Relaxed structures: SrPtH4

In SrPtH4, a fraction x of the Pt atoms was replaced by Pd. Every composition used one cell of 12 atoms with 2 of these sites, and the atoms and the lattice relaxed.

SrPtH4 (Immm), relaxed in r2SCAN+D3(BJ):
{"group": "Immm", "cell": {"a": 4.201, "b": 4.895, "c": 7.012}, "sites": [["H", "8l", 0, 0.2409, 0.3384], ["Pt", "2c", 0, 0, 0.5], ["Sr", "2a", 0, 0, 0]]}

Sr2PdPtH8 (C2/m), relaxed in PBEsol:
{"group": "C2/m", "cell": {"a": 8.113, "b": 4.911, "c": 8.113, "beta": 118.57}, "sites": [["H", "8j", 0.0803, 0.2421, 0.4189], ["H", "8j", 0.0822, 0.258, 0.9191], ["Pd", "2c", 0, 0, 0.5], ["Pt", "2b", 0, 0.5, 0], ["Sr", "4i", 0.2499, 0, 0.2511]]}

Sr2PdPtH8 (C2/m), relaxed in r2SCAN+D3(BJ):
{"group": "C2/m", "cell": {"a": 8.149, "b": 4.942, "c": 8.158, "beta": 118.54}, "sites": [["H", "8j", 0.0793, 0.2389, 0.4191], ["H", "8j", 0.0814, 0.2612, 0.9198], ["Pd", "2c", 0, 0, 0.5], ["Pt", "2b", 0, 0.5, 0], ["Sr", "4i", 0.2499, 0.5, 0.7488]]}

SrPdH4 (Immm), relaxed in PBEsol:
{"group": "Immm", "cell": {"a": 4.116, "b": 4.955, "c": 6.96}, "sites": [["H", "8l", 0, 0.2404, 0.3385], ["Pd", "2c", 0, 0, 0.5], ["Sr", "2a", 0, 0, 0]]}

SrPdH4 (started in Immm), relaxed in r2SCAN+D3(BJ):
{"group": "C2/m", "cell": {"a": 8.127, "b": 4.99, "c": 4.137, "beta": 120.58}, "sites": [["H", "8j", 0.1603, 0.2629, 0.6604], ["Pd", "2d", 0, 0.5, 0.5], ["Sr", "2a", 0, 0, 0]]}
